Relaxed structures: WO3

The amount of Rh in WO3 was varied, by putting it in place of one W atom in cells of 32 and 16 atoms. In each cell the atoms and the lattice relaxed.

Rh substituting for W in WO3 (P4/ncc), 12.5% Rh, spin-polarized, relaxed in r2SCAN:
{"group": "I4", "cell": {"a": 7.359, "c": 15.833}, "sites": [["O", "2a", 0, 0, 0.0039], ["O", "2a", 0, 0, 0.2451], ["O", "2a", 0, 0, 0.5037], ["O", "2a", 0, 0, 0.7551], ["O", "4b", 0, 0.5, 0.2486], ["O", "4b", 0, 0.5, 0.4968], ["O", "8c", 0.0478, 0.2498, 0.8762], ["O", "8c", 0.048, 0.2481, 0.3735], ["O", "8c", 0.0505, 0.751, 0.6263], ["O", "8c", 0.0512, 0.7466, 0.1248], ["Rh", "2a", 0, 0, 0.1334], ["W", "2a", 0, 0, 0.3945], ["W", "2a", 0, 0, 0.645], ["W", "2a", 0, 0, 0.8932], ["W", "4b", 0, 0.5, 0.1077], ["W", "4b", 0, 0.5, 0.3583]]}

Rh substituting for W in WO3 (P4/ncc), 12.5% Rh, spin-polarized, relaxed in PBEsol:
{"group": "I4", "cell": {"a": 7.396, "c": 15.639}, "sites": [["O", "2a", 0, 0, 0.0048], ["O", "2a", 0, 0, 0.2477], ["O", "2a", 0, 0, 0.503], ["O", "2a", 0, 0, 0.7552], ["O", "4b", 0, 0.5, 0.2477], ["O", "4b", 0, 0.5, 0.4964], ["O", "8c", 0.0456, 0.2497, 0.876], ["O", "8c", 0.046, 0.2487, 0.3735], ["O", "8c", 0.046, 0.7476, 0.1251], ["O", "8c", 0.0468, 0.751, 0.6259], ["Rh", "2a", 0, 0, 0.1332], ["W", "2a", 0, 0, 0.3913], ["W", "2a", 0, 0, 0.6428], ["W", "2a", 0, 0, 0.8918], ["W", "4b", 0, 0.5, 0.1098], ["W", "4b", 0, 0.5, 0.36]]}

Rh substituting for W in WO3 (P4/ncc), 25% Rh, spin-polarized, relaxed in r2SCAN:
16
Lattice="5.1823 0 0 0 5.1823 0 0 0 7.8771" pbc="T T T"
O 2.591 0 0.08
W 0 2.591 1.711
O 4.218 0.994 1.989
O 1.597 1.627 1.989
O 3.585 3.555 1.989
O 0.964 4.188 1.989
Rh 2.591 0 2.138
O 2.591 0 3.904
O 0 2.591 3.926
W 0 2.591 5.662
O 1.037 1.015 5.901
O 3.607 1.554 5.901
O 1.576 3.628 5.901
O 4.146 4.167 5.901
W 2.591 0 6.219
O 0 2.591 7.817

Rh substituting for W in WO3 (P4/ncc), 25% Rh, spin-polarized, relaxed in PBEsol (doubtful):
16
Lattice="5.2992 0 0 0 5.2992 0 0 0 7.6785" pbc="T T T"
O 2.65 0 0.055
W 0 2.65 1.762
O 4.01 1.302 1.933
O 1.348 1.36 1.933
O 3.951 3.939 1.933
O 1.29 3.997 1.933
Rh 2.65 0 2.035
O 2.65 0 3.849
O 0 2.65 3.824
W 0 2.65 5.603
O 1.147 1.132 5.748
O 3.782 1.503 5.748
O 1.517 3.796 5.748
O 4.152 4.167 5.748
W 2.65 0 5.957
O 0 2.65 7.616
